Monoclinic SbPN2Cl4 from first principles

SbPN2Cl4 was derived from BiPN2Cl4 (Cm; itself made from PNF2 by substitution) by replacing Bi by Sb.

Method
Structure relaxed by PBE+D3(BJ) in the program VASP. Also run on that structure: the hybrid HSE06@PBE (GPAW). Relaxed separately: the machine-learned potential PET-OMat-S+D3(BJ).

Computing times, on virtual CPUs of a shared server
Method | k-points | One run
PBE+D3(BJ) (VASP) | 4×4×5 | not given
HSE06@PBE (GPAW) | 2×2×3 | 3 min on 2 CPUs
PET-OMat-S+D3(BJ) | n/a | under 1 s on 1 CPU
One run is the wall time to compute the 8-atom cell from scratch, at fixed geometry with those k-points, plus any analysis of its bands, orbitals and charges, which differs between methods.

A machine-learned potential finds that this structure, once disturbed, distorts and gains at least 9 meV per atom. The formation energy's elemental references include orthorhombic P.

Structure
The crystal is monoclinic, Cm (No. 8), with a = 6.632 Å, b = 11.415 Å, c = 5.213 Å, β = 90.8°. Its sites are N 2a (0.871, 0, 0.182), 2a (0.088, 0, 0.623); P 2a (0.871, 0, 0.488); Cl 4b (0.327, 0.1582, 0.096), 4b (0.197, 0.3629, 0.599); Sb 2a (0.122, 0, 0.995).

Properties
Band gap (eV): PBE+D3(BJ) gives 2.41, HSE06@PBE gives 3.78
Formation energy (eV/atom): PBE+D3(BJ) gives −0.369, PET-OMat-S+D3(BJ) gives −0.513
Volume per atom (Å³): PBE+D3(BJ) gives 24.66, PET-OMat-S+D3(BJ) gives 24.73
Bulk modulus (GPa): PET-OMat-S+D3(BJ) gives 9
Harmonic-mean electron mass (m_e): PBE+D3(BJ) gives 1.311

In PBE+D3(BJ) the gap is indirect; the valence edge is mainly N p and Cl p; the conduction edge is mainly Cl p, N p and Sb s.

Stability
At 0 K, PET-OMat-S+D3(BJ) finds it unstable, with imaginary vibration in a supercell of 64 atoms (down to 36i cm⁻¹).